Relaxed structures: NiGe

The outermost plane of Ge on both faces of a (001) film of NiGe was replaced by Al or Si. The film has 12 atoms in its cell. They relaxed, at the in-plane lattice that an earlier step gave it.

A (001) film of NiGe, about 9 Å thick, with Al for the outermost Ge, relaxed in PBEsol (GPAW):
12
Lattice="5.3075 0 0 0 3.4523 0 0 0 20.4257" pbc="T T F"
Al 4.287 2.589 6.679
Ni 2.731 0.863 7.123
Ni 0.069 0.863 7.777
Ge 1.607 2.589 8.178
Ge 3.659 0.863 9.329
Ni 5.26 2.589 9.878
Ni 2.606 2.589 10.548
Ge 1.005 0.863 11.097
Ge 4.26 2.589 12.248
Ni 2.722 0.863 12.649
Ni 0.077 0.863 13.302
Al 1.633 2.589 13.747

A (001) film of NiGe, about 9 Å thick, with Si for the outermost Ge, relaxed in PBEsol (GPAW):
12
Lattice="5.3075 0 0 0 3.4523 0 0 0 20.4257" pbc="T T F"
Si 4.245 2.589 6.842
Ni 2.82 0.863 7.12
Ni 0.018 0.863 7.72
Ge 1.625 2.589 8.172
Ge 3.647 0.863 9.381
Ni 5.257 2.589 9.82
Ni 2.603 2.589 10.606
Ge 0.993 0.863 11.044
Ge 4.279 2.589 12.254
Ni 2.672 0.863 12.706
Ni 0.166 0.863 13.305
Si 1.592 2.589 13.584
